Relaxed structures: VMnAl2

In VMnAl2, one Mn atom in 8 was replaced by Co, Ni or Re. All runs used one cell of 32 atoms, in which the atoms and the lattice relaxed.

VMnAl2 (P4/mmm), spin-polarized, relaxed in PBEsol:
{"group": "P4/mmm", "cell": {"a": 2.675, "c": 7.485}, "sites": [["Al", "2h", 0.5, 0.5, 0.2635], ["Mn", "1b", 0, 0, 0.5], ["V", "1a", 0, 0, 0]]}

Co substituting for Mn in VMnAl2 (P4/mmm), 1 in 8, spin-polarized, relaxed in PBEsol:
{"group": "I4/mmm", "cell": {"a": 7.674, "c": 14.36}, "sites": [["Al", "16n", 0, 0.2471, 0.3854], ["Al", "16n", 0, 0.2511, 0.1176], ["Co", "2b", 0, 0, 0.5], ["Mn", "2a", 0, 0, 0], ["Mn", "4c", 0, 0.5, 0], ["Mn", "8h", 0.2474, 0.2474, 0], ["V", "4d", 0, 0.5, 0.25], ["V", "4e", 0, 0, 0.2493], ["V", "8f", 0.25, 0.25, 0.25]]}

Ni substituting for Mn in VMnAl2 (P4/mmm), 1 in 8, spin-polarized, relaxed in PBEsol:
{"group": "I4/mmm", "cell": {"a": 7.61, "c": 14.684}, "sites": [["Al", "16n", 0, 0.2478, 0.3835], ["Al", "16n", 0, 0.2514, 0.1176], ["Mn", "2a", 0, 0, 0], ["Mn", "4c", 0, 0.5, 0], ["Mn", "8h", 0.2489, 0.2489, 0], ["Ni", "2b", 0, 0, 0.5], ["V", "4d", 0, 0.5, 0.25], ["V", "4e", 0, 0, 0.2479], ["V", "8f", 0.25, 0.25, 0.25]]}

Re substituting for Mn in VMnAl2 (P4/mmm), 1 in 8, spin-polarized, relaxed in PBEsol:
{"group": "I4/mmm", "cell": {"a": 7.54, "c": 15.229}, "sites": [["Al", "16n", 0, 0.2495, 0.1185], ["Al", "16n", 0, 0.2514, 0.3788], ["Mn", "2a", 0, 0, 0], ["Mn", "4c", 0, 0.5, 0], ["Mn", "8h", 0.2492, 0.2492, 0.5], ["Re", "2b", 0, 0, 0.5], ["V", "4d", 0, 0.5, 0.25], ["V", "4e", 0, 0, 0.2484], ["V", "8f", 0.25, 0.25, 0.25]]}
